Relaxed structures: Ru4NiSi5

Films of Ru4NiSi5 with (100) faces were cut to different thicknesses. Each has the bulk's composition, and bare surfaces. Indices refer to the conventional cell of the ordered crystal (C2/m). On the cubic axes of the simpler crystal in which Ni and Ru aren't told apart, (100) is of the type {211}. The in-plane lattice was held at the bulk's, and all atoms relaxed.

Ru4NiSi5 (C2/m), relaxed in r2SCAN:
{"group": "C2/m", "cell": {"a": 12.125, "b": 4.122, "c": 5.042, "beta": 104.98}, "sites": [["Ni", "2b", 0, 0.5, 0], ["Ru", "4i", 0.1022, 0, 0.4106], ["Ru", "4i", 0.1988, 0.5, 0.8048], ["Si", "2d", 0, 0.5, 0.5], ["Si", "4i", 0.0955, 0, 0.9085], ["Si", "4i", 0.1959, 0.5, 0.2932]]}

The (100) surface of Ru4NiSi5 (C2/m), 5.9 Å film, relaxed in r2SCAN:
10
Lattice="4.1219 0 0 0 5.0417 0 0 0 17.6762" pbc="T T F"
Si 0 2.355 6.588
Ru 0 4.872 6.703
Si 2.061 0.683 7.53
Ru 2.061 3.099 7.757
Ni 0 1.581 8.838
Si 0 4.102 8.838
Ru 2.061 0.064 9.919
Si 2.061 2.48 10.147
Ru 0 3.332 10.973
Si 0 0.807 11.088

The (100) surface of Ru4NiSi5 (C2/m), 5.9 Å film, relaxed in PBEsol:
10
Lattice="4.1155 0 0 0 5.0309 0 0 0 17.6762" pbc="T T F"
Si 0 2.349 6.581
Ru 0 4.859 6.701
Si 2.058 0.683 7.536
Ru 2.058 3.103 7.753
Ni 0 1.578 8.838
Si 0 4.093 8.838
Ru 2.058 0.053 9.924
Si 2.058 2.473 10.14
Ru 0 3.328 10.975
Si 0 0.807 11.095

The (100) surface of Ru4NiSi5 (C2/m), 11.7 Å film, relaxed in r2SCAN:
20
Lattice="4.1219 0 0 0 5.0417 0 0 0 23.5434" pbc="T T F"
Si 0 2.322 6.577
Ru 0 4.826 6.661
Si 2.061 0.825 6.858
Ru 2.061 3.022 7.792
Si 0 4.086 8.833
Ni 0 1.483 8.909
Si 2.061 2.27 9.993
Ru 2.061 4.868 10.137
Ru 0 3.125 11.108
Si 0 0.689 11.156
Ru 2.061 1.619 12.436
Si 2.061 4.056 12.387
Ru 0 4.918 13.406
Si 0 2.474 13.55
Ni 2.061 3.262 14.635
Si 2.061 0.658 14.711
Ru 0 1.722 15.751
Si 0 3.919 16.686
Ru 2.061 4.96 16.882
Si 2.061 2.422 16.966

The (100) surface of Ru4NiSi5 (C2/m), 11.7 Å film, relaxed in PBEsol:
20
Lattice="4.1155 0 0 0 5.0309 0 0 0 23.5434" pbc="T T F"
Si 0 2.15 6.573
Ru 0 4.663 6.655
Si 2.058 0.575 7.312
Ru 2.058 2.958 7.774
Si 0 4.008 8.842
Ni 0 1.468 8.935
Si 2.058 2.296 10
Ru 2.058 4.865 10.004
Si 0 0.677 11.183
Ru 0 3.183 11.18
Ru 2.058 1.551 12.364
Si 2.058 4.057 12.36
Si 0 2.438 13.544
Ru 0 4.9 13.539
Ni 2.058 3.266 14.608
Si 2.058 0.726 14.702
Ru 0 1.776 15.77
Si 0 4.159 16.231
Ru 2.058 0.071 16.888
Si 2.058 2.584 16.97

The (100) surface of Ru4NiSi5 (C2/m), 17.6 Å film, relaxed in r2SCAN:
30
Lattice="4.1219 0 0 0 5.0417 0 0 0 29.4107" pbc="T T F"
Si 0 2.327 6.591
Ru 0 4.832 6.67
Si 2.061 0.828 6.858
Ru 2.061 3.031 7.792
Si 0 4.092 8.846
Ni 0 1.517 8.935
Si 2.061 2.286 10
Ru 2.061 4.865 10.117
Si 0 0.697 11.153
Ru 0 3.166 11.174
Ru 2.061 1.573 12.415
Si 2.061 4.031 12.38
Ru 0 4.901 13.504
Si 0 2.402 13.592
Si 2.061 0.642 14.705
Ni 2.061 3.163 14.705
Si 0 3.924 15.819
Ru 0 1.424 15.906
Si 2.061 2.294 17.03
Ru 2.061 4.753 16.996
Ru 0 3.16 18.236
Si 0 0.587 18.258
Ru 2.061 1.46 19.293
Si 2.061 4.039 19.411
Ni 0 4.808 20.476
Si 0 2.233 20.564
Ru 2.061 3.295 21.618
Si 2.061 0.456 22.553
Ru 0 1.494 22.741
Si 0 3.999 22.819

The (100) surface of Ru4NiSi5 (C2/m), 17.6 Å film, relaxed in PBEsol:
30
Lattice="4.1155 0 0 0 5.0309 0 0 0 29.4107" pbc="T T F"
Si 0 2.163 6.566
Ru 0 4.674 6.658
Si 2.058 0.583 7.311
Ru 2.058 2.967 7.776
Si 0 4.001 8.842
Ni 0 1.473 8.923
Si 2.058 2.292 10.004
Ru 2.058 4.865 10.004
Si 0 0.682 11.15
Ru 0 3.185 11.181
Ru 2.058 1.539 12.368
Si 2.058 4.022 12.367
Ru 0 4.89 13.515
Si 0 2.383 13.586
Si 2.058 0.641 14.705
Ni 2.058 3.156 14.705
Si 0 3.929 15.824
Ru 0 1.422 15.896
Si 2.058 2.29 17.044
Ru 2.058 4.773 17.043
Ru 0 3.127 18.23
Si 0 0.599 18.261
Ru 2.058 1.447 19.407
Si 2.058 4.02 19.407
Ni 0 4.839 20.487
Si 0 2.311 20.569
Ru 2.058 3.345 21.635
Si 2.058 0.698 22.1
Ru 0 1.638 22.752
Si 0 4.149 22.844
